Relaxed structures: Y2Au2In

One point defect at a time was put into Y2Au2In: Y vacancy; Au vacancy; Y interstitial. The perfect cell has 30 atoms. Its lattice was held, and the atoms relaxed.

Y2Au2In (P4/mbm), relaxed in r2SCAN:
{"group": "P4/mbm", "cell": {"a": 7.906, "c": 3.743}, "sites": [["Au", "4h", 0.1288, 0.3712, 0.5], ["In", "2b", 0, 0, 0.5], ["Y", "4g", 0.1694, 0.6694, 0]]}

Y2Au2In (P4/mbm), relaxed in PBEsol:
{"group": "P4/mbm", "cell": {"a": 7.832, "c": 3.703}, "sites": [["Au", "4h", 0.1286, 0.3714, 0.5], ["In", "2b", 0, 0, 0.5], ["Y", "4g", 0.1696, 0.6696, 0]]}

Y2Au2In (P4/mbm), relaxed in r2SCAN+SOC:
{"group": "P4/mbm", "cell": {"a": 7.881, "c": 3.744}, "sites": [["Au", "4h", 0.1284, 0.3716, 0.5], ["In", "2b", 0, 0, 0.5], ["Y", "4g", 0.17, 0.67, 0]]}

A neutral Y vacancy in Y2Au2In (P4/mbm), 30-atom cell, relaxed in r2SCAN:
{"group": "Amm2", "cell": {"a": 11.229, "b": 11.181, "c": 11.181}, "sites": [["Au", "2b", 0.5, 0, 0.1277], ["Au", "2b", 0.5, 0, 0.8714], ["Au", "4c", 0.1569, 0, 0.868], ["Au", "4c", 0.1654, 0, 0.1293], ["Au", "4e", 0.5, 0.1286, 0.5015], ["Au", "8f", 0.1682, 0.1272, 0.5042], ["In", "4e", 0.5, 0.249, 0.2488], ["In", "8f", 0.1569, 0.243, 0.7473], ["Y", "2a", 0, 0, 0.3332], ["Y", "4c", 0.3299, 0, 0.6728], ["Y", "4c", 0.3324, 0, 0.3305], ["Y", "4d", 0, 0.1729, 0.0015], ["Y", "8f", 0.3303, 0.1689, 0.9969]]}

A neutral Y vacancy in Y2Au2In (P4/mbm), 30-atom cell, relaxed in PBEsol:
{"group": "Amm2", "cell": {"a": 11.109, "b": 11.076, "c": 11.076}, "sites": [["Au", "2b", 0.5, 0, 0.1278], ["Au", "2b", 0.5, 0, 0.8715], ["Au", "4c", 0.1546, 0, 0.8668], ["Au", "4c", 0.1652, 0, 0.1288], ["Au", "4e", 0.5, 0.1286, 0.5016], ["Au", "8f", 0.1674, 0.1271, 0.5045], ["In", "4e", 0.5, 0.2489, 0.2487], ["In", "8f", 0.1579, 0.2437, 0.7477], ["Y", "2a", 0, 0, 0.3334], ["Y", "4c", 0.3299, 0, 0.673], ["Y", "4c", 0.3321, 0, 0.3309], ["Y", "4d", 0, 0.173, 0.0015], ["Y", "8f", 0.3301, 0.1688, 0.9967]]}

A neutral Y vacancy in Y2Au2In (P4/mbm), 30-atom cell, relaxed in r2SCAN+SOC:
{"group": "Amm2", "cell": {"a": 11.231, "b": 11.145, "c": 11.145}, "sites": [["Au", "2b", 0.5, 0, 0.1273], ["Au", "2b", 0.5, 0, 0.8719], ["Au", "4c", 0.1571, 0, 0.8683], ["Au", "4c", 0.165, 0, 0.1287], ["Au", "4e", 0.5, 0.1281, 0.5011], ["Au", "8f", 0.1682, 0.1269, 0.5038], ["In", "4e", 0.5, 0.2493, 0.2491], ["In", "8f", 0.1562, 0.2422, 0.7474], ["Y", "2a", 0, 0, 0.3328], ["Y", "4c", 0.3299, 0, 0.6732], ["Y", "4c", 0.3323, 0, 0.3297], ["Y", "4d", 0, 0.1736, 0.0017], ["Y", "8f", 0.3304, 0.1697, 0.9976]]}

A neutral Au vacancy in Y2Au2In (P4/mbm), 30-atom cell, relaxed in r2SCAN:
{"group": "Amm2", "cell": {"a": 11.229, "b": 11.181, "c": 11.181}, "sites": [["Au", "2a", 0, 0, 0.1179], ["Au", "4c", 0.3345, 0, 0.1294], ["Au", "4c", 0.3398, 0, 0.8723], ["Au", "4d", 0, 0.1283, 0.5026], ["Au", "8f", 0.3265, 0.1283, 0.502], ["In", "4d", 0, 0.2484, 0.2486], ["In", "8f", 0.3319, 0.2498, 0.2499], ["Y", "2b", 0.5, 0, 0.3341], ["Y", "2b", 0.5, 0, 0.6666], ["Y", "4c", 0.1636, 0, 0.6776], ["Y", "4c", 0.1647, 0, 0.3286], ["Y", "4e", 0.5, 0.1729, 0.0012], ["Y", "8f", 0.1649, 0.1665, 0.9954]]}

A neutral Au vacancy in Y2Au2In (P4/mbm), 30-atom cell, relaxed in PBEsol:
{"group": "Amm2", "cell": {"a": 11.109, "b": 11.076, "c": 11.076}, "sites": [["Au", "2a", 0, 0, 0.1184], ["Au", "4c", 0.3353, 0, 0.1292], ["Au", "4c", 0.3414, 0, 0.8723], ["Au", "4d", 0, 0.1284, 0.5027], ["Au", "8f", 0.3251, 0.1281, 0.5021], ["In", "4d", 0, 0.248, 0.2482], ["In", "8f", 0.3317, 0.2497, 0.2499], ["Y", "2b", 0.5, 0, 0.3348], ["Y", "2b", 0.5, 0, 0.6656], ["Y", "4c", 0.163, 0, 0.679], ["Y", "4c", 0.1645, 0, 0.328], ["Y", "4e", 0.5, 0.1742, 0.0015], ["Y", "8f", 0.1649, 0.1661, 0.9949]]}

A neutral Au vacancy in Y2Au2In (P4/mbm), 30-atom cell, relaxed in r2SCAN+SOC:
{"group": "Amm2", "cell": {"a": 11.231, "b": 11.145, "c": 11.145}, "sites": [["Au", "2a", 0, 0, 0.1182], ["Au", "4c", 0.3347, 0, 0.129], ["Au", "4c", 0.339, 0, 0.8728], ["Au", "4d", 0, 0.128, 0.5025], ["Au", "8f", 0.3269, 0.128, 0.5019], ["In", "4d", 0, 0.2482, 0.2482], ["In", "8f", 0.332, 0.2497, 0.2499], ["Y", "2b", 0.5, 0, 0.3336], ["Y", "2b", 0.5, 0, 0.6673], ["Y", "4c", 0.1643, 0, 0.677], ["Y", "4c", 0.165, 0, 0.3283], ["Y", "4e", 0.5, 0.1737, 0.0012], ["Y", "8f", 0.1651, 0.1676, 0.996]]}

A neutral Y interstitial in Y2Au2In (P4/mbm), 30-atom cell, relaxed in r2SCAN:
{"group": "P4/m", "cell": {"a": 7.906, "c": 11.229}, "sites": [["Au", "4k", 0.1353, 0.3754, 0.5], ["Au", "8l", 0.1558, 0.3872, 0.1593], ["In", "1b", 0, 0, 0.5], ["In", "1d", 0.5, 0.5, 0.5], ["In", "2g", 0, 0, 0.1817], ["In", "2h", 0.5, 0.5, 0.2536], ["Y", "1c", 0.5, 0.5, 0], ["Y", "4j", 0.1188, 0.6996, 0], ["Y", "8l", 0.1502, 0.6807, 0.3333]]}

A neutral Y interstitial in Y2Au2In (P4/mbm), 30-atom cell, relaxed in PBEsol:
31
Lattice="7.8317 0 0 0 7.8317 0 0 0 11.1095" pbc="T T T"
Y 2.338 0.984 0
Y 6.871 2.389 0
Y 3.9 3.955 0
Y 0.933 5.52 0
Y 5.47 6.922 0
Au 4.788 1.247 1.776
Au 1.198 3.069 1.774
Au 6.61 4.838 1.778
Au 3.02 6.658 1.774
In 7.819 0.038 2.013
In 3.906 3.952 2.813
Y 2.483 1.215 3.702
Y 6.643 2.533 3.704
Y 1.166 5.373 3.702
Y 5.323 6.692 3.703
In 7.82 0.037 5.555
Au 4.875 1.1 5.555
Au 1.05 2.982 5.555
In 3.903 3.955 5.555
Au 6.758 4.925 5.555
Au 2.931 6.808 5.555
Y 2.483 1.215 7.407
Y 6.643 2.533 7.406
Y 1.166 5.373 7.407
Y 5.323 6.692 7.406
In 3.906 3.952 8.296
In 7.819 0.038 9.096
Au 4.788 1.247 9.334
Au 1.198 3.069 9.336
Au 6.61 4.838 9.332
Au 3.02 6.658 9.336

A neutral Y interstitial in Y2Au2In (P4/mbm), 30-atom cell, relaxed in r2SCAN+SOC:
{"group": "P4/m", "cell": {"a": 7.881, "c": 11.231}, "sites": [["Au", "4k", 0.1344, 0.3752, 0.5], ["Au", "8l", 0.1548, 0.3868, 0.1595], ["In", "1b", 0, 0, 0.5], ["In", "1d", 0.5, 0.5, 0.5], ["In", "2g", 0, 0, 0.1815], ["In", "2h", 0.5, 0.5, 0.2532], ["Y", "1c", 0.5, 0.5, 0], ["Y", "4j", 0.1201, 0.6989, 0], ["Y", "8l", 0.1509, 0.6806, 0.3335]]}
